Relaxed structures: SnGe3

In SnGe3, every Sn atom was replaced by Si or Pb. Each began in the structure of SnGe3, and the atoms and the lattice relaxed within its symmetry.

SiGe3 (C2/m), relaxed in PBEsol (GPAW):
{"group": "C2/m", "cell": {"a": 13.179, "b": 3.976, "c": 6.878, "beta": 100.01}, "sites": [["Ge", "4i", 0.0297, 0, 0.3386], ["Ge", "4i", 0.2161, 0.5, 0.9072], ["Ge", "4i", 0.2191, 0, 0.4047], ["Si", "4i", 0.0305, 0.5, 0.8481]]}

PbGe3 (C2/m), held on the lattice of SnGe3, relaxed in PBEsol (GPAW):
{"group": "C2/m", "cell": {"a": 13.825, "b": 4.174, "c": 7.244, "beta": 99.84}, "sites": [["Ge", "4i", 0.0392, 0, 0.3649], ["Ge", "4i", 0.2181, 0, 0.4133], ["Ge", "4i", 0.2304, 0.5, 0.9039], ["Pb", "4i", 0.0352, 0.5, 0.828]]}
